Relaxed structures: KLi6IrO6

One point defect at a time was put into KLi6IrO6: Ir-on-Li antisite; O interstitial. The perfect cell has 28 atoms. Its lattice was held, and the atoms relaxed.

A neutral Ir-on-Li antisite in KLi6IrO6 (R-3m), 28-atom cell, spin-polarized, relaxed in r2SCAN:
28
Lattice="0 -4.7063 -4.7378 4.0758 -2.3531 4.7378 -4.0758 -2.3531 4.7378" pbc="T T T"
Ir 0.056 -4.706 -1.184
O -1.399 -5.462 -0.094
O -0.008 -2.951 -0.107
K 0.035 -0.151 -0.017
O 1.382 -5.399 0.251
Li -1.267 -6.979 0.967
Li -2.613 -4.702 1.139
Li 1.463 -7.064 1.23
Li -1.316 -2.353 1.184
Li 1.304 -2.353 1.184
Li 2.808 -4.787 1.402
O -2.694 -6.366 2.117
O -0.022 -7.54 2.282
O -2.651 -3.204 2.286
O 2.613 -3.207 2.331
K 0.035 -4.555 2.386
O 2.676 -6.303 2.463
O -0.008 -1.755 2.476
Li -1.423 -2.383 3.493
Ir -1.545 -7.059 3.553
Li 1.353 -7.059 3.553
Li 2.653 -4.676 3.614
Li -2.695 -4.628 3.553
Li 1.381 -2.432 3.554
O -0.022 -6.579 4.824
O -1.462 -3.853 4.775
O 1.425 -3.855 4.821
Ir -0.059 -4.706 5.922

A neutral Ir-on-Li antisite in KLi6IrO6 (R-3m), 28-atom cell, spin-polarized, relaxed in PBEsol:
28
Lattice="0 -4.7029 -4.7353 4.0728 -2.3514 4.7353 -4.0728 -2.3514 4.7353" pbc="T T T"
Ir 0.05 -4.703 -1.184
O -1.4 -5.45 -0.083
O -0.01 -2.955 -0.109
K 0.034 -0.156 -0.03
O 1.365 -5.357 0.252
Li -1.266 -6.976 0.971
Li 1.456 -7.05 1.215
Li -2.617 -4.708 1.152
Li -1.323 -2.351 1.184
Li 1.314 -2.351 1.184
Li 2.807 -4.781 1.397
O -2.708 -6.4 2.116
O -0.017 -7.546 2.265
O -2.659 -3.2 2.294
O 2.625 -3.2 2.337
K 0.034 -4.547 2.398
O 2.673 -6.307 2.45
O -0.01 -1.748 2.476
Li -1.424 -2.374 3.493
Li 1.393 -2.406 3.546
Ir -1.523 -7.054 3.552
Li 1.345 -7.054 3.552
Li 2.649 -4.68 3.61
Li -2.68 -4.648 3.557
O -0.017 -6.563 4.838
O -1.448 -3.855 4.766
O 1.414 -3.855 4.809
Ir -0.055 -4.703 5.919

A neutral O interstitial in KLi6IrO6 (R-3m), 28-atom cell, spin-polarized, relaxed in r2SCAN:
29
Lattice="0 -4.7063 -4.7378 4.0758 -2.3531 4.7378 -4.0758 -2.3531 4.7378" pbc="T T T"
Ir -0.169 -4.804 -1.188
O -1.562 -5.608 -0.056
O 1.35 -5.569 -0.104
O -0.072 -3.106 -0.104
Li 1.283 -7.06 1.217
Li -1.358 -6.992 1.247
Li 2.65 -4.814 1.229
Li -2.658 -4.74 1.247
Li -1.397 -2.418 1.217
Li 1.232 -2.357 1.229
O -3.046 -6.465 2.168
O 2.537 -3.242 2.325
O -0.052 -7.86 2.37
K 0.158 -4.615 2.369
O -2.757 -3.175 2.37
O 2.467 -6.281 2.498
O -0.13 -1.782 2.498
O -1.859 -5.779 2.66
Li 1.197 -7.121 3.609
Li 2.615 -4.717 3.596
Li -1.493 -2.463 3.609
Li 1.299 -2.437 3.596
Li -1.256 -7.12 3.674
Li -2.718 -4.587 3.674
K 3.95 -2.426 4.666
O -0.027 -6.415 4.904
O -1.493 -3.875 4.904
O 1.384 -3.907 4.857
Ir -0.076 -4.75 5.972

A neutral O interstitial in KLi6IrO6 (R-3m), 28-atom cell, spin-polarized, relaxed in PBEsol:
29
Lattice="0 -4.7029 -4.7353 4.0728 -2.3514 4.7353 -4.0728 -2.3514 4.7353" pbc="T T T"
Ir -0.164 -4.798 -1.182
O -1.557 -5.602 -0.057
O 1.35 -5.567 -0.092
O -0.074 -3.102 -0.092
Li 1.286 -7.058 1.218
Li -1.354 -6.986 1.243
Li 2.65 -4.813 1.231
Li -2.655 -4.734 1.243
Li -1.397 -2.412 1.218
Li 1.23 -2.353 1.231
O -3.048 -6.463 2.174
O 2.545 -3.234 2.328
O -0.059 -7.859 2.371
K 0.158 -4.611 2.351
O -2.763 -3.176 2.371
O 2.464 -6.276 2.488
O -0.131 -1.783 2.488
O -1.849 -5.77 2.648
Li 1.203 -7.113 3.603
Li 2.615 -4.723 3.594
Li -1.485 -2.456 3.603
Li 1.29 -2.428 3.594
Li -1.264 -7.112 3.674
Li -2.718 -4.593 3.674
K 3.952 -2.421 4.663
O -0.026 -6.406 4.902
O -1.488 -3.874 4.902
O 1.367 -3.914 4.854
Ir -0.077 -4.747 5.97
